V4NbGa3 (I4/mmm)

V4NbGa3 was derived from Ti4NbGa3 (I4/mmm) by replacing Ti by Zr, then replacing Zr by V.

Method
We optimised the atoms and lattice with plane-wave r2SCAN in VASP, keeping the symmetry. For comparison we relaxed it with the machine-learned potential PET-OMat-S.

Computing times, on virtual CPUs of a shared Intel Xeon server
Method | k-points | One run
r2SCAN (VASP) | 8×8×8 | 4.2 min on 2 CPUs
MS1 (VASP) | 8×8×8 | 4.8 min on 2 CPUs
PET-OMat-S | n/a | under 1 s on 1 CPU
One run is the wall time to compute the 8-atom cell from scratch, at fixed geometry with those k-points, plus any analysis of its bands, orbitals and charges, which differs between methods.

A machine-learned potential finds that this structure, once disturbed, distorts and gains at least 9 meV per atom. The density of states is a broadened average over interpolated bands, and can be 20% or more from the value at the Fermi level itself.

Structure
data_V4NbGa3
_symmetry_space_group_name_H-M 'I4/mmm'
_symmetry_Int_Tables_number 139
_cell_length_a 4.353
_cell_length_b 4.353
_cell_length_c 12.058
_cell_angle_alpha 90
_cell_angle_beta 90
_cell_angle_gamma 90
loop_
_atom_site_label
_atom_site_fract_x
_atom_site_fract_y
_atom_site_fract_z
V1 0 0.5 0.1319
Ga1 0 0 0.5
Ga2 0 0 0.2438
Nb1 0 0 0

Properties
Property | Method and value
Formation energy (eV/atom) | r2SCAN gives −0.129, PET-OMat-S gives −0.103
Volume per atom (Å³) | r2SCAN gives 14.28, PET-OMat-S gives 14.67
Density of states at E_F (states/eV per atom) | r2SCAN gives 1.20

It has no band gap in r2SCAN, and the states at the Fermi level are mainly V d.

Stability
At 0 K, PET-OMat-S finds almost no stiffness against one strain.